Crystal record: PbCaFeNbO6 (F-43m)

This crystal was derived from SrCaFeNbO6 (F-43m) by replacing Sr by Pb.

Structure relaxed by PBE in the program VASP. Also run on that structure: r2SCAN (VASP). Relaxed separately: the machine-learned potential MACE-MPA-0.

Computing times, on virtual CPUs of a shared server
Method | k-points | One run
PBE (VASP) | 7×7×7 | 3.1 min on 2 CPUs
r2SCAN (VASP) | 7×7×7 | 11 min on 2 CPUs
MACE-MPA-0 | n/a | under 1 s on 1 CPU
One run is the wall time to compute the 10-atom cell from scratch, at fixed geometry with those k-points, plus any analysis of its bands, orbitals and charges, which differs between methods.

A machine-learned potential finds that this structure, once disturbed, distorts and gains at least 39 meV per atom. The density of states is a broadened average over interpolated bands, and can be 20% or more from the value at the Fermi level itself. PBE often misses the gap of magnetic compounds like this one. The spins were started parallel, and another order may lie lower.

Formation energy (eV/atom): PBE gives −2.047
Spin moment per atom (μB): PBE gives 0.26, r2SCAN gives 0.19
Volume per atom (Å³): PBE gives 12.23, MACE-MPA-0 gives 12.90
Density of states at E_F (states/eV per atom): PBE gives 0.53, r2SCAN gives 0.56

It has no band gap in PBE, and the states at the Fermi level are mainly Fe d. In GPAW, PBE converged to another spin state.

At 0 K, MACE-MPA-0 finds it unstable, with imaginary vibration at the zone centre (down to 193i cm⁻¹).

The crystal is cubic (F-43m). Its primitive cell in POSCAR format:
PbCaFeNbO6
1.0
0 3.9394 3.9394
3.9394 0 3.9394
3.9394 3.9394 0
O Ca Fe Pb Nb
6 1 1 1 1
Direct
0.7524 0.2476 0.2476
0.2476 0.7524 0.7524
0.2476 0.7524 0.2476
0.7524 0.2476 0.7524
0.2476 0.2476 0.7524
0.7524 0.7524 0.2476
0.25 0.25 0.25
0 0 0
0.75 0.75 0.75
0.5 0.5 0.5